Computed properties of LaDyAl2O6 (R32)

The starting structure is that of LaAlO3 (R-3c), with 1/2 of the La replaced by Dy in one ordered arrangement.

VASP relaxed the cell in PBEsol, with PBE PAW potentials (O, Al, La, Dy), a 520 eV cutoff, Gaussian smearing of 0.02 eV, at least 30 steps in each loop of a response to a field. That geometry also served for the hybrid HSE06 (VASP). A copy was also relaxed with the machine-learned potential SevenNet-0.

Computing times, on virtual CPUs of a shared server
Method | k-points | One run
PBEsol (VASP) | 6×6×6 | 7.1 min on 8 CPUs
HSE06 (VASP) | 3×3×3 | 19 min on 6 CPUs
SevenNet-0 | n/a | under 1 s on 1 CPU
One run is the wall time to compute the 10-atom cell from scratch, at fixed geometry with those k-points, plus any analysis of its bands, orbitals and charges, which differs between methods.

PBEsol: Without U the 4f levels lie too near the Fermi level. HSE06: An open 4f shell can settle in one of several states. The spins were started parallel, and another order may lie lower.

The crystal is trigonal (R32). Its primitive cell in JSON:
{"lattice_angstrom": [[2.6554, 1.5331, 4.287], [-2.6554, 1.5331, 4.287], [0.0, -3.0662, 4.287]], "species": ["O", "O", "O", "O", "O", "O", "Al", "Al", "La", "Dy"], "fractional": [[0.568, 0.0, 0.432], [0.0, 0.432, 0.568], [0.432, 0.568, 0.0], [0.9519, 0.5, 0.0481], [0.0481, 0.9519, 0.5], [0.5, 0.0481, 0.9519], [0.7502, 0.7502, 0.7502], [0.2498, 0.2498, 0.2498], [0.5, 0.5, 0.5], [0.0, 0.0, 0.0]]}

Band gap (eV): PBEsol gives 0.00, HSE06 gives 5.08
Formation energy (eV/atom): PBEsol gives −3.387, SevenNet-0 gives −3.332
Spin moment per atom (μB): PBEsol gives 0.50, HSE06 gives 0.50
Volume per atom (Å³): PBEsol gives 10.47, SevenNet-0 gives 10.77

It has no band gap in PBEsol.

At 0 K, SevenNet-0 finds it unstable, with imaginary vibration at the zone centre (down to 96i cm⁻¹).